Relaxed structures: SrLaNO

In SrLaNO, every Sr atom was replaced by Ca or Ba. Each began in the structure of SrLaNO, and the atoms and the lattice relaxed within its symmetry.

SrLaNO (R3m), relaxed in r2SCAN (our DFT code):
{"group": "R3m", "cell": {"a": 3.722, "c": 18.145}, "sites": [["La", "3a", 0, 0, 0.4968], ["N", "3a", 0, 0, 0.7623], ["O", "3a", 0, 0, 0.2517], ["Sr", "3a", 0, 0, 0.9999]]}

SrLaNO (R3m), relaxed in SCAN+rVV10 (VASP):
{"group": "R3m", "cell": {"a": 3.709, "c": 18.076}, "sites": [["La", "3a", 0, 0, 0.4969], ["N", "3a", 0, 0, 0.7624], ["O", "3a", 0, 0, 0.2515], ["Sr", "3a", 0, 0, 0.9999]]}

CaLaNO (R3m), relaxed in PBEsol (VASP):
{"group": "R3m", "cell": {"a": 3.601, "c": 17.295}, "sites": [["Ca", "3a", 0, 0, 0.0012], ["La", "3a", 0, 0, 0.4971], ["N", "3a", 0, 0, 0.757], ["O", "3a", 0, 0, 0.2554]]}

CaLaNO (R3m), relaxed in SCAN+rVV10 (VASP):
{"group": "R3m", "cell": {"a": 3.618, "c": 17.368}, "sites": [["Ca", "3a", 0, 0, 0.0009], ["La", "3a", 0, 0, 0.4968], ["N", "3a", 0, 0, 0.7571], ["O", "3a", 0, 0, 0.2559]]}

BaLaNO (R3m), relaxed in r2SCAN (our DFT code):
{"group": "R3m", "cell": {"a": 3.808, "c": 19.06}, "sites": [["Ba", "3a", 0, 0, 0.9986], ["La", "3a", 0, 0, 0.4969], ["N", "3a", 0, 0, 0.7682], ["O", "3a", 0, 0, 0.247]]}

BaLaNO (R3m), relaxed in SCAN+rVV10 (VASP):
{"group": "R3m", "cell": {"a": 3.791, "c": 18.981}, "sites": [["Ba", "3a", 0, 0, 0.0013], ["La", "3a", 0, 0, 0.503], ["N", "3a", 0, 0, 0.2318], ["O", "3a", 0, 0, 0.7532]]}

CaLaNO (R3m), held on the lattice of SrLaNO, relaxed in r2SCAN (our DFT code):
{"group": "R3m", "cell": {"a": 3.722, "c": 18.145}, "sites": [["Ca", "3a", 0, 0, 0.0005], ["La", "3a", 0, 0, 0.4955], ["N", "3a", 0, 0, 0.7593], ["O", "3a", 0, 0, 0.2555]]}

CaLaNO (R3m), held on the lattice of SrLaNO, relaxed in PBEsol (VASP):
{"group": "R3m", "cell": {"a": 3.693, "c": 17.99}, "sites": [["Ca", "3a", 0, 0, 0.001], ["La", "3a", 0, 0, 0.496], ["N", "3a", 0, 0, 0.7593], ["O", "3a", 0, 0, 0.2544]]}

CaLaNO (R3m), held on the lattice of SrLaNO, relaxed in SCAN+rVV10 (VASP):
{"group": "R3m", "cell": {"a": 3.709, "c": 18.076}, "sites": [["Ca", "3a", 0, 0, 0.9996], ["La", "3a", 0, 0, 0.5045], ["N", "3a", 0, 0, 0.2406], ["O", "3a", 0, 0, 0.7446]]}
